Relaxed structures: MoOCl3

One point defect at a time was put into MoOCl3: O vacancy; Cl vacancy (site 1 of 3). The perfect cell has 30 atoms. Its lattice was held, and the atoms relaxed.

MoOCl3 (C2), spin-polarized, relaxed in r2SCAN+rVV10:
{"group": "C2", "cell": {"a": 12.148, "b": 3.915, "c": 10.636, "beta": 118.64}, "sites": [["Cl", "4c", 0.1068, 0.0884, 0.3932], ["Cl", "4c", 0.1101, 0.0929, 0.9534], ["Cl", "4c", 0.1694, 0.5886, 0.7027], ["Mo", "4c", 0.12, 0.0016, 0.1902], ["O", "4c", 0.111, 0.568, 0.1756]]}

MoOCl3 (C2), spin-polarized, relaxed in rVV10:
{"group": "C2", "cell": {"a": 12.078, "b": 3.943, "c": 10.615, "beta": 118.24}, "sites": [["Cl", "4c", 0.1073, 0.0876, 0.3982], ["Cl", "4c", 0.1119, 0.0926, 0.9524], ["Cl", "4c", 0.1647, 0.5882, 0.6999], ["Mo", "4c", 0.1217, 0.0041, 0.1927], ["O", "4c", 0.113, 0.5668, 0.1785]]}

A neutral O vacancy in MoOCl3 (C2), 30-atom cell, spin-polarized, relaxed in r2SCAN+rVV10:
29
Lattice="-6.0735 -5.8723 -0.0804 -6.0735 5.8723 -0.0804 5.2219 0 -9.2664" pbc="T T T"
Cl -2.396 -1.812 -8.924
Cl 3.658 0.472 -8.855
Cl -2.436 2.283 -8.939
Mo -6.488 0.047 -7.681
Mo -0.367 -1.37 -7.62
O -0.397 0.345 -7.648
O -0.41 4.204 -7.607
Mo -0.382 2.275 -7.48
Cl -4.524 0.609 -6.708
Cl 1.616 -1.829 -6.626
Cl -4.42 -3.596 -6.499
Cl -1.541 -1.914 -5.774
Cl -7.681 0.546 -5.836
Cl -1.663 2.239 -5.575
Cl -5.343 -1.59 -3.798
Cl 0.723 0.233 -3.699
Cl -5.274 2.261 -3.674
Cl -8.566 -1.525 -2.911
Cl -2.407 -3.644 -2.782
Cl -2.505 0.181 -2.82
O -6.58 -3.683 -1.878
Mo -6.573 -1.978 -1.944
Mo -0.49 -0.033 -1.811
Mo -6.49 1.897 -1.792
O -6.454 0.19 -1.651
O -6.485 4.155 -1.669
Cl -10.619 0.474 -0.57
Cl -4.515 -1.853 -0.49
Cl -4.459 2.298 -0.473

A neutral O vacancy in MoOCl3 (C2), 30-atom cell, spin-polarized, relaxed in rVV10:
29
Lattice="-6.0384 -5.9142 -0.0952 -6.0384 5.9142 -0.0952 5.1691 0 -9.2717" pbc="T T T"
Cl -2.431 -1.823 -8.934
Cl -2.464 2.298 -8.949
Cl 3.589 0.481 -8.848
Mo -6.464 0.057 -7.688
Mo -0.374 -1.395 -7.612
O -0.407 0.348 -7.647
O -0.422 4.228 -7.612
Mo -0.39 2.287 -7.473
Cl -4.479 0.618 -6.702
Cl 1.635 -1.843 -6.607
Cl -4.381 -3.617 -6.493
Cl -7.671 0.54 -5.817
Cl -1.56 -1.944 -5.745
Cl -1.68 2.253 -5.55
Cl -5.299 -1.606 -3.863
Cl 0.73 0.235 -3.747
Cl -5.224 2.281 -3.736
Cl -8.565 -1.53 -2.966
Cl -2.539 0.172 -2.858
Cl -2.442 -3.67 -2.816
Mo -6.548 -1.978 -1.984
O -6.561 -3.711 -1.922
Mo -0.499 -0.02 -1.836
Mo -6.461 1.927 -1.834
O -6.426 0.19 -1.701
O -6.457 4.181 -1.711
Cl -10.533 0.483 -0.599
Cl -4.463 -1.873 -0.506
Cl -4.404 2.312 -0.487

A neutral Cl vacancy (site 1 of 3) in MoOCl3 (C2), 30-atom cell, spin-polarized, relaxed in rVV10:
29
Lattice="-6.0384 -5.9142 -0.0952 -6.0384 5.9142 -0.0952 5.1691 0 -9.2717" pbc="T T T"
Cl -2.429 -1.64 -8.968
Cl 3.599 0.377 -8.854
Cl -2.446 2.341 -8.943
O -0.375 -3.562 -7.752
Mo -6.4 0.035 -7.673
O -0.416 0.192 -7.732
O -0.396 4.216 -7.674
Mo -0.363 1.975 -7.588
Mo -0.446 -1.855 -7.376
Cl -4.385 -3.656 -6.624
Cl -4.379 0.398 -6.641
Cl 1.629 -1.584 -6.463
Cl -7.639 0.399 -5.774
Cl -1.599 2.253 -5.662
Cl -1.768 -1.713 -5.558
Cl -5.283 -1.578 -3.835
Cl -5.309 2.26 -3.825
Cl 0.762 0.377 -3.712
Cl -8.686 -1.721 -2.994
Cl -2.523 -3.649 -2.792
Cl -2.496 0.36 -2.811
Mo -6.648 -1.87 -2.04
Mo -6.496 1.972 -1.883
O -6.427 -3.582 -1.758
Mo -0.452 0.026 -1.797
O -6.471 4.207 -1.789
O -6.475 0.193 -1.747
Cl -10.45 0.349 -0.623
Cl -4.409 2.287 -0.532

A neutral Cl vacancy (site 1 of 3) in MoOCl3 (C2), 30-atom cell, spin-polarized, relaxed in r2SCAN+rVV10 (second run):
29
Lattice="-6.0734 -5.8726 -0.0806 -6.0734 5.8726 -0.0806 5.2214 0 -9.2659" pbc="T T T"
Cl -2.459 -1.596 -9.007
Cl 3.667 0.386 -8.861
Cl -2.406 2.305 -8.946
O -0.325 -3.393 -7.866
O -0.365 0.169 -7.792
Mo -6.422 0.044 -7.685
O -0.387 4.208 -7.671
Mo -0.329 1.986 -7.587
Mo -0.401 -1.744 -7.343
Cl -4.43 0.443 -6.676
Cl -4.411 -3.624 -6.601
Cl 1.621 -1.603 -6.338
Cl -7.631 0.474 -5.816
Cl -1.556 2.165 -5.666
Cl -1.733 -1.707 -5.555
Cl -5.361 -1.568 -3.725
Cl 0.734 0.38 -3.651
Cl -5.346 2.213 -3.745
Cl -8.725 -1.726 -2.956
Cl -2.487 0.309 -2.761
Cl -2.455 -3.647 -2.746
Mo -6.743 -1.919 -1.976
Mo -0.464 -0.026 -1.771
Mo -6.507 1.895 -1.826
O -6.495 4.149 -1.751
O -6.531 -3.591 -1.735
O -6.445 0.173 -1.682
Cl -10.558 0.357 -0.618
Cl -4.462 2.311 -0.55
